Relaxed structures: Pb4Zn3Se7

Hydrostatic pressure was applied to Pb4Zn3Se7. The atoms and the lattice relaxed at each pressure.

Pb4Zn3Se7 (R3m), at 1 GPa, relaxed in PBEsol (VASP):
{"group": "R3m", "cell": {"a": 4.008, "c": 70.54}, "sites": [["Pb", "3a", 0, 0, 0.0743], ["Pb", "3a", 0, 0, 0.2075], ["Pb", "3a", 0, 0, 0.6476], ["Pb", "3a", 0, 0, 0.9276], ["Se", "3a", 0, 0, 0.0085], ["Se", "3a", 0, 0, 0.141], ["Se", "3a", 0, 0, 0.2878], ["Se", "3a", 0, 0, 0.4348], ["Se", "3a", 0, 0, 0.5676], ["Se", "3a", 0, 0, 0.7136], ["Se", "3a", 0, 0, 0.8471], ["Zn", "3a", 0, 0, 0.361], ["Zn", "3a", 0, 0, 0.4947], ["Zn", "3a", 0, 0, 0.787]]}

Pb4Zn3Se7 (R3m), at 2 GPa, relaxed in PBEsol (VASP):
{"group": "R3m", "cell": {"a": 3.987, "c": 70.284}, "sites": [["Pb", "3a", 0, 0, 0.0744], ["Pb", "3a", 0, 0, 0.2074], ["Pb", "3a", 0, 0, 0.6477], ["Pb", "3a", 0, 0, 0.9276], ["Se", "3a", 0, 0, 0.0085], ["Se", "3a", 0, 0, 0.141], ["Se", "3a", 0, 0, 0.2878], ["Se", "3a", 0, 0, 0.4348], ["Se", "3a", 0, 0, 0.5676], ["Se", "3a", 0, 0, 0.7136], ["Se", "3a", 0, 0, 0.847], ["Zn", "3a", 0, 0, 0.361], ["Zn", "3a", 0, 0, 0.4946], ["Zn", "3a", 0, 0, 0.7871]]}

Pb4Zn3Se7 (R3m), at 4 GPa, relaxed in PBEsol (VASP):
{"group": "R3m", "cell": {"a": 3.947, "c": 69.834}, "sites": [["Pb", "3a", 0, 0, 0.0744], ["Pb", "3a", 0, 0, 0.2073], ["Pb", "3a", 0, 0, 0.6478], ["Pb", "3a", 0, 0, 0.9276], ["Se", "3a", 0, 0, 0.0086], ["Se", "3a", 0, 0, 0.1409], ["Se", "3a", 0, 0, 0.2878], ["Se", "3a", 0, 0, 0.4349], ["Se", "3a", 0, 0, 0.5675], ["Se", "3a", 0, 0, 0.7136], ["Se", "3a", 0, 0, 0.8469], ["Zn", "3a", 0, 0, 0.3611], ["Zn", "3a", 0, 0, 0.4946], ["Zn", "3a", 0, 0, 0.7871]]}
